Relaxed structures: Mg3MoO6

In Mg3MoO6, one Mo atom in 4 (site 1 of 2) was replaced by Ta or W. All runs used one cell of 40 atoms, in which the atoms and the lattice relaxed.

Mg3MoO6 (R-3), relaxed in r2SCAN:
{"group": "R-3", "cell": {"a": 8.607, "c": 10.115}, "sites": [["Mg", "18f", 0.0429, 0.2701, 0.2064], ["Mo", "3a", 0, 0, 0], ["Mo", "3b", 0, 0, 0.5], ["O", "18f", 0.0214, 0.1865, 0.8861], ["O", "18f", 0.024, 0.1975, 0.3971]]}

Ta substituting for Mo (site 1 of 2) in Mg3MoO6 (R-3), 1 in 4, spin-polarized, relaxed in r2SCAN:
{"group": "R-3", "cell": {"a": 8.619, "c": 20.445}, "sites": [["Mg", "18f", 0.0391, 0.2635, 0.8961], ["Mg", "18f", 0.0401, 0.2686, 0.397], ["Mo", "3b", 0, 0, 0.5], ["Mo", "6c", 0, 0, 0.2511], ["O", "18f", 0.0153, 0.184, 0.5562], ["O", "18f", 0.0235, 0.1906, 0.0598], ["O", "18f", 0.026, 0.1964, 0.801], ["O", "18f", 0.0265, 0.1976, 0.3017], ["Ta", "3a", 0, 0, 0]]}

Ta substituting for Mo (site 1 of 2) in Mg3MoO6 (R-3), 1 in 4, spin-polarized, relaxed in PBEsol:
{"group": "R-3", "cell": {"a": 8.623, "c": 20.438}, "sites": [["Mg", "18f", 0.0399, 0.2645, 0.8964], ["Mg", "18f", 0.0409, 0.2691, 0.3972], ["Mo", "3b", 0, 0, 0.5], ["Mo", "6c", 0, 0, 0.2509], ["O", "18f", 0.0156, 0.1845, 0.556], ["O", "18f", 0.0236, 0.1909, 0.0597], ["O", "18f", 0.0258, 0.1963, 0.8011], ["O", "18f", 0.0262, 0.1973, 0.3018], ["Ta", "3a", 0, 0, 0]]}

W substituting for Mo (site 1 of 2) in Mg3MoO6 (R-3), 1 in 4, relaxed in r2SCAN:
{"group": "R-3", "cell": {"a": 8.607, "c": 20.272}, "sites": [["Mg", "18f", 0.0426, 0.27, 0.3968], ["Mg", "18f", 0.0431, 0.2706, 0.8963], ["Mo", "3b", 0, 0, 0.5], ["Mo", "6c", 0, 0, 0.2503], ["O", "18f", 0.0209, 0.1863, 0.5569], ["O", "18f", 0.0212, 0.1865, 0.0571], ["O", "18f", 0.0241, 0.1975, 0.8013], ["O", "18f", 0.0243, 0.1976, 0.3015], ["W", "3a", 0, 0, 0]]}

W substituting for Mo (site 1 of 2) in Mg3MoO6 (R-3), 1 in 4, relaxed in PBEsol:
{"group": "R-3", "cell": {"a": 8.612, "c": 20.267}, "sites": [["Mg", "18f", 0.0431, 0.2704, 0.3971], ["Mg", "18f", 0.0436, 0.2711, 0.8965], ["Mo", "3b", 0, 0, 0.5], ["Mo", "6c", 0, 0, 0.2503], ["O", "18f", 0.021, 0.1866, 0.5567], ["O", "18f", 0.0214, 0.1869, 0.057], ["O", "18f", 0.0238, 0.1971, 0.8014], ["O", "18f", 0.024, 0.1972, 0.3016], ["W", "3a", 0, 0, 0]]}
